Relaxed structures: CaF2

One point defect at a time was put into CaF2: F vacancy; O interstitial. The perfect cell has 48 atoms. Its lattice was held, and the atoms relaxed.

A neutral F vacancy in CaF2 (Fm-3m), 48-atom cell, spin-polarized, relaxed in PBEsol (Quantum ESPRESSO):
{"group": "I-43m", "cell": {"a": 10.837}, "sites": [["Ca", "8c", 0.1267, 0.1267, 0.1267], ["Ca", "24g", 0.1246, 0.1246, 0.6255], ["F", "6b", 0, 0, 0.5], ["F", "8c", 0.2485, 0.2485, 0.7515], ["F", "12d", 0, 0.25, 0.5], ["F", "12e", 0, 0, 0.248], ["F", "24g", 0.0013, 0.2506, 0.2506]]}

A neutral O interstitial in CaF2 (Fm-3m), 48-atom cell, spin-polarized, relaxed in PBEsol (Quantum ESPRESSO):
{"group": "Fmm2", "cell": {"a": 10.837, "b": 15.325, "c": 15.325}, "sites": [["Ca", "8b", 0.25, 0.25, 0.2494], ["Ca", "8b", 0.25, 0.25, 0.4998], ["Ca", "8c", 0, 0.1247, 0.8736], ["Ca", "8c", 0, 0.125, 0.1255], ["Ca", "8c", 0, 0.1258, 0.6219], ["Ca", "8c", 0, 0.1274, 0.377], ["Ca", "8d", 0.2465, 0, 0.9998], ["Ca", "8d", 0.2482, 0, 0.7475], ["F", "8d", 0.1251, 0, 0.8734], ["F", "8d", 0.1251, 0, 0.125], ["F", "8d", 0.1254, 0, 0.6226], ["F", "8d", 0.1291, 0, 0.3727], ["F", "16e", 0.123, 0.1241, 0.9995], ["F", "16e", 0.1246, 0.1245, 0.7475], ["F", "16e", 0.1247, 0.2486, 0.1254], ["F", "16e", 0.1248, 0.2485, 0.8738], ["F", "16e", 0.1251, 0.1245, 0.251], ["F", "16e", 0.132, 0.1305, 0.5003], ["O", "4a", 0, 0, 0.4796]]}
